Relaxed structures: TaVTi4Ga2

Biaxial strain was applied to TaVTi4Ga2 in the (001) plane. Positive strain is tensile. The atoms and the rest of the lattice relaxed, so that the only stress is the imposed one.

TaVTi4Ga2 (I4/mmm), spin-polarized, relaxed in r2SCAN:
{"group": "I4/mmm", "cell": {"a": 5.98, "c": 7.165}, "sites": [["Ga", "4c", 0, 0.5, 0], ["Ta", "2b", 0, 0, 0.5], ["Ti", "8f", 0.25, 0.25, 0.25], ["V", "2a", 0, 0, 0]]}

TaVTi4Ga2 (I4/mmm), spin-polarized, relaxed in HSE06 (doubtful):
{"group": "I4/mmm", "cell": {"a": 6.103, "c": 6.952}, "sites": [["Ga", "4c", 0, 0.5, 0], ["Ta", "2b", 0, 0, 0.5], ["Ti", "8f", 0.25, 0.25, 0.25], ["V", "2a", 0, 0, 0]]}

TaVTi4Ga2 (I4/mmm), -2% biaxial strain in the (001) plane, spin-polarized, relaxed in r2SCAN:
{"group": "I4/mmm", "cell": {"a": 5.861, "c": 7.472}, "sites": [["Ga", "4c", 0, 0.5, 0], ["Ta", "2b", 0, 0, 0.5], ["Ti", "8f", 0.25, 0.25, 0.25], ["V", "2a", 0, 0, 0]]}

TaVTi4Ga2 (I4/mmm), -2% biaxial strain in the (001) plane, spin-polarized, relaxed in PBEsol:
{"group": "I4/mmm", "cell": {"a": 5.728, "c": 7.478}, "sites": [["Ga", "4c", 0, 0.5, 0], ["Ta", "2b", 0, 0, 0.5], ["Ti", "8f", 0.25, 0.25, 0.25], ["V", "2a", 0, 0, 0]]}

TaVTi4Ga2 (I4/mmm), -1% biaxial strain in the (001) plane, spin-polarized, relaxed in r2SCAN:
{"group": "I4/mmm", "cell": {"a": 5.92, "c": 7.278}, "sites": [["Ga", "4c", 0, 0.5, 0], ["Ta", "2b", 0, 0, 0.5], ["Ti", "8f", 0.25, 0.25, 0.25], ["V", "2a", 0, 0, 0]]}

TaVTi4Ga2 (I4/mmm), -1% biaxial strain in the (001) plane, spin-polarized, relaxed in PBEsol:
{"group": "I4/mmm", "cell": {"a": 5.786, "c": 7.351}, "sites": [["Ga", "4c", 0, 0.5, 0], ["Ta", "2b", 0, 0, 0.5], ["Ti", "8f", 0.25, 0.25, 0.25], ["V", "2a", 0, 0, 0]]}

TaVTi4Ga2 (I4/mmm), +1% biaxial strain in the (001) plane, spin-polarized, relaxed in r2SCAN:
{"group": "I4/mmm", "cell": {"a": 6.04, "c": 7.065}, "sites": [["Ga", "4c", 0, 0.5, 0], ["Ta", "2b", 0, 0, 0.5], ["Ti", "8f", 0.25, 0.25, 0.25], ["V", "2a", 0, 0, 0]]}

TaVTi4Ga2 (I4/mmm), +1% biaxial strain in the (001) plane, spin-polarized, relaxed in PBEsol:
{"group": "I4/mmm", "cell": {"a": 5.903, "c": 7.115}, "sites": [["Ga", "4c", 0, 0.5, 0], ["Ta", "2b", 0, 0, 0.5], ["Ti", "8f", 0.25, 0.25, 0.25], ["V", "2a", 0, 0, 0]]}

TaVTi4Ga2 (I4/mmm), +2% biaxial strain in the (001) plane, spin-polarized, relaxed in r2SCAN:
{"group": "I4/mmm", "cell": {"a": 6.1, "c": 6.972}, "sites": [["Ga", "4c", 0, 0.5, 0], ["Ta", "2b", 0, 0, 0.5], ["Ti", "8f", 0.25, 0.25, 0.25], ["V", "2a", 0, 0, 0]]}

TaVTi4Ga2 (I4/mmm), +2% biaxial strain in the (001) plane, spin-polarized, relaxed in PBEsol:
{"group": "I4/mmm", "cell": {"a": 5.962, "c": 7.012}, "sites": [["Ga", "4c", 0, 0.5, 0], ["Ta", "2b", 0, 0, 0.5], ["Ti", "8f", 0.25, 0.25, 0.25], ["V", "2a", 0, 0, 0]]}

TaVTi4Ga2 (I4/mmm), +2% biaxial strain in the (001) plane, spin-polarized, relaxed in HSE06 (doubtful):
{"group": "I4/mmm", "cell": {"a": 6.225, "c": 6.681}, "sites": [["Ga", "4c", 0, 0.5, 0], ["Ta", "2b", 0, 0, 0.5], ["Ti", "8f", 0.25, 0.25, 0.25], ["V", "2a", 0, 0, 0]]}

TaVTi4Ga2 (I4/mmm), +2% biaxial strain in the (001) plane, other dimensions held, spin-polarized, relaxed in r2SCAN:
{"group": "I4/mmm", "cell": {"a": 6.1, "c": 7.165}, "sites": [["Ga", "4c", 0, 0.5, 0], ["Ta", "2b", 0, 0, 0.5], ["Ti", "8f", 0.25, 0.25, 0.25], ["V", "2a", 0, 0, 0]]}

TaVTi4Ga2 (I4/mmm), +2% biaxial strain in the (001) plane, other dimensions held, spin-polarized, relaxed in PBEsol:
{"group": "I4/mmm", "cell": {"a": 5.962, "c": 7.228}, "sites": [["Ga", "4c", 0, 0.5, 0], ["Ta", "2b", 0, 0, 0.5], ["Ti", "8f", 0.25, 0.25, 0.25], ["V", "2a", 0, 0, 0]]}
